Relaxed structures: Cs2Pt

In Cs2Pt, every Cs atom was replaced by Li or Na. Each began in the structure of Cs2Pt, and the atoms and the lattice relaxed within its symmetry.

Cs2Pt (P63/mmc), unstable to distortion according to a learned potential, relaxed in PBEsol (VASP) (doubtful):
{"group": "P6_3/mmc", "cell": {"a": 5.656, "c": 7.679}, "sites": [["Cs", "2a", 0, 0, 0], ["Cs", "2d", "1/3", "2/3", 0.75], ["Pt", "2c", "1/3", "2/3", 0.25]]}

Cs2Pt (P63/mmc), unstable to distortion according to a learned potential, relaxed in optB88-vdW (CP2K):
{"group": "P6_3/mmc", "cell": {"a": 5.85, "c": 7.885}, "sites": [["Cs", "2a", 0, 0, 0], ["Cs", "2d", "1/3", "2/3", 0.75], ["Pt", "2c", "1/3", "2/3", 0.25]]}

Li2Pt (P63/mmc), unstable to distortion according to a learned potential, relaxed in PBEsol (VASP):
{"group": "P6_3/mmc", "cell": {"a": 4.253, "c": 5.033}, "sites": [["Li", "2a", 0, 0, 0], ["Li", "2d", "1/3", "2/3", 0.75], ["Pt", "2c", "1/3", "2/3", 0.25]]}

Li2Pt (P63/mmc), unstable to distortion according to a learned potential, relaxed in optB88-vdW (CP2K):
{"group": "P6_3/mmc", "cell": {"a": 4.302, "c": 5.142}, "sites": [["Li", "2a", 0, 0, 0], ["Li", "2d", "1/3", "2/3", 0.75], ["Pt", "2c", "1/3", "2/3", 0.25]]}
